Crystal record: EuOBr (R-3m)

EuOBr was modelled from EuOF (R-3m) by replacing F by Br.

VASP relaxed the cell in PBEsol, with PBE PAW potentials (O, Br, Eu), a 520 eV cutoff, Gaussian smearing of 0.1 eV. A copy was also relaxed with the machine-learned potential SevenNet-l3i5.

Computing times, on virtual CPUs of a shared Intel Xeon server
Method | k-points | One run
PBEsol (VASP) | 9×9×9 | 11 min on 16 CPUs
HSE06 (VASP) | 5×5×5 | 58 min on 16 CPUs
SevenNet-l3i5 | n/a | under 1 s on 1 CPU
One run is the wall time to compute the 6-atom cell from scratch, at fixed geometry with those k-points, plus any analysis of its bands, orbitals and charges, which differs between methods.

An atom moved by 0.8 Å as the cell relaxed, so its bonds may not be those that it was built with. The cell's proportions changed by 55% as it relaxed. PBEsol often misses the gap of magnetic compounds like this one. The formation energy's elemental references include the Br2 molecule. PBEsol: Without U the 4f levels lie too near the Fermi level. The density of states is a broadened average over interpolated bands, and can be 20% or more from the value at the Fermi level itself. The spins were started parallel, and another order may lie lower.

The crystal is trigonal (R-3m). Its primitive cell in extended XYZ format, in Å:
6
Lattice="3.8828 0 0 -1.9414 -3.3626 0 0 2.2418 -9.9524" pbc="T T T"
O 1.941 -1.121 -5.841
O 0 0 -4.111
Br 1.941 1.121 -8.358
Br 0 -2.242 -1.594
Eu 1.941 -1.121 -3.532
Eu 0 0 -6.421

Property | PBEsol | SevenNet-l3i5
Formation energy (eV/atom) | −2.591 | −2.371
Spin moment per atom (μB) | 2.00 | n/a
Volume per atom (Å³) | 21.66 | 24.83
Bulk modulus (GPa) | n/a | 22
Density of states at E_F (states/eV per atom) | 1.95 | n/a

It has no band gap in PBEsol, and the states at the Fermi level are mainly Eu f.

At 0 K, SevenNet-l3i5 finds no imaginary vibration in a supercell of 24 atoms.